Relaxed structures: BiSb3S2Te4

Films of BiSb3S2Te4 with (010) faces were cut to different thicknesses. Each has the bulk's composition, and bare surfaces. Indices refer to the conventional cell of the ordered crystal (Cm). The in-plane lattice was held at the bulk's, and all atoms relaxed.

BiSb3S2Te4 (Cm), relaxed in PBE (VASP):
{"group": "Cm", "cell": {"a": 20.932, "b": 4.225, "c": 7.354, "beta": 97.51}, "sites": [["Bi", "2a", 0.0964, 0.5, 0.2117], ["S", "2a", 0.3417, 0.5, 0.5982], ["S", "2a", 0.4944, 0, 0.5135], ["Sb", "2a", 0.0819, 0, 0.6857], ["Sb", "2a", 0.4053, 0.5, 0.318], ["Sb", "2a", 0.4085, 0, 0.7719], ["Te", "2a", 0.1682, 0.5, 0.8806], ["Te", "2a", 0.1821, 0, 0.4151], ["Te", "2a", 0.3261, 0, 0.1114], ["Te", "2a", 0.4954, 0.5, 0.9939]]}

The (010) surface of BiSb3S2Te4 (Cm), 4.2 Å film, relaxed in PBE (VASP):
20
Lattice="7.3544 -0.014 0 -2.692 20.758 0 0 0 15.0866" pbc="T T F"
Te 3.827 6.907 5.054
Sb 1.56 8.711 5.151
Te 5.96 10.563 5.213
Sb 2.956 12.323 5.657
S 0.906 13.733 6.174
Te 0.326 6.893 6.845
S 2.307 10.283 6.978
Bi 5.168 8.421 7.051
Sb -0.489 12.156 7.404
Te 5.816 3.344 7.519
Te 4.47 13.723 7.567
Sb 0.857 1.777 7.682
Bi 3.822 18.8 8.035
S 0.961 20.662 8.109
Te -1.02 17.272 8.242
S 2.252 3.354 8.913
Sb 4.302 1.944 9.429
Te 7.306 0.184 9.874
Sb 0.214 19.09 9.936
Te 2.481 17.286 10.032

The (010) surface of BiSb3S2Te4 (Cm), 6.3 Å film, relaxed in PBE (VASP):
30
Lattice="7.3544 -0.014 0 -2.692 20.758 0 0 0 17.1732" pbc="T T F"
Te 3.218 8.597 6.009
Te -1.448 17.505 6.29
Te 6.016 3.576 6.362
Te -0.755 10.123 6.407
Bi 3.352 18.751 6.355
Sb 1.029 1.803 6.563
Sb 3.796 12.317 6.621
S 1.733 13.581 6.676
S 3.437 0.101 6.791
Sb 0.738 7.832 7.073
Sb 4.351 1.572 8.587
S 1.899 3.006 8.587
Te 6.433 5.23 8.587
Bi 4.876 8.612 8.587
S 3.182 10.852 8.587
Sb 0.493 12.266 8.587
Te 5.37 13.959 8.587
Te 2.082 17.214 8.587
Sb -0.296 18.99 8.587
Te 4.335 20.697 8.587
Sb 0.738 7.832 10.1
S 3.437 0.101 10.383
S 1.733 13.581 10.497
Sb 1.029 1.803 10.61
Sb 3.796 12.317 10.552
Te 6.016 3.576 10.811
Te -0.755 10.123 10.766
Bi 3.352 18.751 10.818
Te -1.448 17.505 10.883
Te 3.218 8.597 11.164

The (010) surface of BiSb3S2Te4 (Cm), 8.3 Å film, relaxed in PBE (VASP):
40
Lattice="7.3544 -0.014 0 -2.692 20.758 0 0 0 19.2598" pbc="T T F"
Te 5.959 2.655 4.93
Te 5.977 10.567 5.381
Sb 2.945 12.285 5.437
Sb 0.933 1.126 5.564
S 0.946 13.849 5.653
Sb 1.475 8.689 5.813
Te 3.827 6.998 6.009
S 2.305 3.024 6.214
S 1.023 20.319 6.368
Bi 3.766 18.546 6.768
Te 4.424 14.072 7.025
Sb 4.371 1.847 7.102
S 2.277 10.612 7.216
Sb -0.478 12.567 7.176
Te -1.008 17.157 7.198
Bi 5.064 8.891 7.777
Te 0.247 7.326 7.961
Te -0.015 0.232 8.147
Sb 0.159 19.268 8.627
Te 2.428 17.41 9.079
Te 3.774 7.031 10.18
Sb 1.505 8.889 10.633
Te -1.361 10.611 11.113
Te -1.099 17.705 11.299
Bi 3.718 19.27 11.482
S 3.623 0.233 12.044
Sb 0.868 2.188 12.084
Te 0.338 6.778 12.062
Te 5.77 3.693 12.235
Sb 3.025 12.226 12.158
Bi 5.112 8.167 12.492
S 2.369 9.94 12.892
S 0.96 13.403 13.046
Te 2.481 17.377 13.251
Sb 0.129 19.068 13.447
S 2.292 3.47 13.607
Sb -0.413 11.505 13.696
Sb 4.291 1.906 13.823
Te 7.323 0.188 13.878
Te 4.613 13.034 14.33
